Crystal record: Mn2NiCo (Pmm2)

Mn2NiCo was derived from Mn2FeCo (Pmm2; itself made from Fe by substitution) by replacing Fe by Ni.

We optimised the atoms and lattice with plane-wave PBE in VASP, keeping the symmetry. We then ran SCAN (VASP) on the result. For comparison we relaxed it with the machine-learned potential PET-OMat-S.

Computing times, on virtual CPUs of a shared server
Method | k-points | One run
PBE (VASP) | 16×10×9 | 4.1 min on 4 CPUs
SCAN (VASP) | 16×10×9 | 12 min on 8 CPUs
PET-OMat-S | n/a | under 1 s on 1 CPU
One run is the wall time to compute the 4-atom cell from scratch, at fixed geometry with those k-points, plus any analysis of its bands, orbitals and charges, which differs between methods.

The density of states is a broadened average over interpolated bands, and can be 20% or more from the value at the Fermi level itself. The formation energy's elemental references include antiferromagnetic fcc Mn. Bulk Mn2NiCo was computed with parallel spins. At its relaxed geometry under PBE, the lower of two antiparallel starts ends within 15 meV per magnetic atom, so the true order is left open.

data_Mn2NiCo
_symmetry_space_group_name_H-M 'Pmm2'
_symmetry_Int_Tables_number 25
_cell_length_a 2.474
_cell_length_b 3.937
_cell_length_c 4.34
_cell_angle_alpha 90
_cell_angle_beta 90
_cell_angle_gamma 90
loop_
_atom_site_label
_atom_site_fract_x
_atom_site_fract_y
_atom_site_fract_z
Mn1 0 0.5 0.6637
Mn2 0.5 0 0.8374
Ni1 0 0 0.3311
Co1 0.5 0.5 0.1679

At 0 K, PET-OMat-S finds no imaginary vibration in a supercell of 64 atoms. In PBE it is unstable against its elements.

Property | PBE | PET-OMat-S | SCAN
Formation energy (eV/atom) | 0.047 | 0.046 | n/a
Spin moment per atom (μB) | 0.16 | n/a | 2.08
Volume per atom (Å³) | 10.57 | 10.59 | n/a
Bulk modulus (GPa) | n/a | 137 | n/a
Density of states at E_F (states/eV per atom) | 1.36 | n/a | 1.09

It has no band gap in PBE, and the states at the Fermi level are mainly Mn d, Co d and Ni d. The force field MEAM disagrees on the volume per atom, giving 11.61 Å³.